Relaxed structures: Ni2GaAl2

Shear strain was applied to Ni2GaAl2 between [11-20] and [0001]. The strain is the decrease of the right angle between them, in hundredths of a radian. Only the atoms relaxed in the strained cells.

Ni2GaAl2 (P3m1), relaxed in PBEsol (GPAW):
{"group": "P3m1", "cell": {"a": 4.005, "c": 4.867}, "sites": [["Al", "1a", 0, 0, 0.9983], ["Al", "1c", "2/3", "1/3", 0.3549], ["Ga", "1b", "1/3", "2/3", 0.6444], ["Ni", "1b", "1/3", "2/3", 0.1447], ["Ni", "1c", "2/3", "1/3", 0.8578]]}

Ni2GaAl2 (P3m1), +3% shear strain between [11-20] and [0001], relaxed in PBEsol (GPAW):
5
Lattice="2.0026 0.03 3.4686 2.0026 0.03 -3.4686 0.073 4.8671 0" pbc="T T T"
Ni 2.005 0.734 -1.156
Ga 2.055 3.166 -1.155
Al 0.074 4.859 0
Al 2.021 1.757 1.155
Ni 2.074 4.205 1.156
